Crystal record: In2Ga3Al3Sb8 (P3m1)

In2Ga3Al3Sb8 was derived from In2Ga3Al3N8 (P3m1; itself made from GaN by substitution) by replacing N by Sb.

We optimised the atoms and lattice with plane-wave HSE06 in VASP, keeping the symmetry. We then ran G0W0@HSE06 (VASP) on the result. For comparison we relaxed it with r2SCAN (VASP).

Computing times, on virtual CPUs of a shared Intel Xeon server
Method | k-points | One run
HSE06 (VASP) | 4×4×1 | 16 min on 16 CPUs
r2SCAN (VASP) | 7×7×1 | 5.5 min on 4 CPUs
r2SCAN+rVV10 (VASP) | 7×7×1 | 38 min on 4 CPUs
TASK (VASP) | 7×7×1 | 30 min on 2 CPUs
r2SCANh (VASP) | 4×4×1 | 4.6 min on 16 CPUs
G0W0@HSE06 (VASP) | 3×3×1 | 2 h on 16 CPUs
One run is the wall time to compute the 16-atom cell from scratch, at fixed geometry with those k-points, plus any analysis of its bands, orbitals and charges, which differs between methods. Semilocal runs correct the energies, forces and stresses of HSE06 (VASP) for a coarse k-mesh, and a single run's time leaves them out.

The G0W0@HSE06 gap is rough, as its basis and k-mesh aren't fully converged. Spin-orbit coupling is left out of the properties listed below, though the crystal holds Sb. The HSE06 k-mesh is coarse, which can put its gap about 0.05 eV off.

Property | Method and value
Band gap (eV) | HSE06 gives 0.63, G0W0@HSE06 gives 0.92, r2SCAN gives 0.28
Formation energy (eV/atom) | HSE06 gives −0.232, r2SCAN gives −0.216
Volume per atom (Å³) | HSE06 gives 30.55, r2SCAN gives 30.67
Harmonic-mean electron mass (m_e) | HSE06 gives 0.083

In HSE06 the valence edge is mainly Sb p; the conduction edge is mainly Ga s and Sb s. Local-orbital PBEsol+D3 in the program SIESTA disagrees on the band gap, giving 0.00 eV. PBEsol in the program VASP disagrees on the band gap, giving 0.00 eV.

At 0 K, the machine-learned potential PET-OMat-S finds no imaginary vibration in a supercell of 64 atoms.

The crystal is trigonal (P3m1). Its primitive cell in POSCAR format:
In2Ga3Al3Sb8
1.0
4.406 0 0
-2.203 3.8157 0
0 0 29.0723
Sb Al Ga In
8 3 3 2
Direct
0 0 0.2175
0.6667 0.3333 0.095
0 0 0.4731
0.6667 0.3333 0.3389
0 0 0.7173
0.6667 0.3333 0.5953
0 0 0.9728
0.6667 0.3333 0.8386
0 0 0.1251
0.6667 0.3333 0.5028
0.6667 0.3333 0.0026
0.6667 0.3333 0.2474
0 0 0.6253
0.6667 0.3333 0.747
0 0 0.3758
0 0 0.8755